Computed properties of Li2Ce (Fd-3m)

Li2Ce was derived from Li2La (Fd-3m; itself made from Li2Ca by substitution) by replacing La by Ce.

How was it computed?
The geometry is from PBEsol (VASP, 520 eV cutoff) under symmetry constraints. Values from the machine-learned potential SevenNet-l3i5 follow a separate relaxation.

Computing times, on virtual CPUs of a shared server
Method | k-points | One run
PBEsol (VASP) | 8×8×8 | 4.6 min on 2 CPUs
SevenNet-l3i5 | n/a | under 1 s on 1 CPU
One run is the wall time to compute the 6-atom cell from scratch, at fixed geometry with those k-points, plus any analysis of its bands, orbitals and charges, which differs between methods.

The density of states is a broadened average over interpolated bands, and can be 20% or more from the value at the Fermi level itself. PBEsol: The 4f electrons are frozen in the core as in Lu3+, so there are no 4f levels or moments. Bulk Li2Ce was computed with parallel spins. At its relaxed geometry under PBEsol, the lower of two antiparallel starts ends about 40 meV per magnetic atom higher, and no other order was tried.

Where are the atoms?
The crystal is cubic (Fd-3m). Its primitive cell in JSON:
{"lattice_angstrom": [[0.0, 4.0598, 4.0598], [4.0598, 0.0, 4.0598], [4.0598, 4.0598, 0.0]], "species": ["Li", "Li", "Li", "Li", "Ce", "Ce"], "fractional": [[0.125, 0.125, 0.625], [0.125, 0.625, 0.125], [0.125, 0.125, 0.125], [0.625, 0.125, 0.125], [0.75, 0.75, 0.75], [0.5, 0.5, 0.5]]}

What does the calculation predict?
Property | PBEsol | SevenNet-l3i5
Formation energy (eV/atom) | 0.312 | 0.233
Spin moment per atom (μB) | 0.61 | n/a
Volume per atom (Å³) | 22.30 | 23.92
Bulk modulus (GPa) | n/a | 19
Density of states at E_F (states/eV per atom) | 2.57 | n/a

It has no band gap in PBEsol, and the states at the Fermi level are mainly Ce f.

What is known of its stability?
At 0 K, SevenNet-l3i5 finds no imaginary vibration in a supercell of 48 atoms. In PBEsol it is unstable against its elements.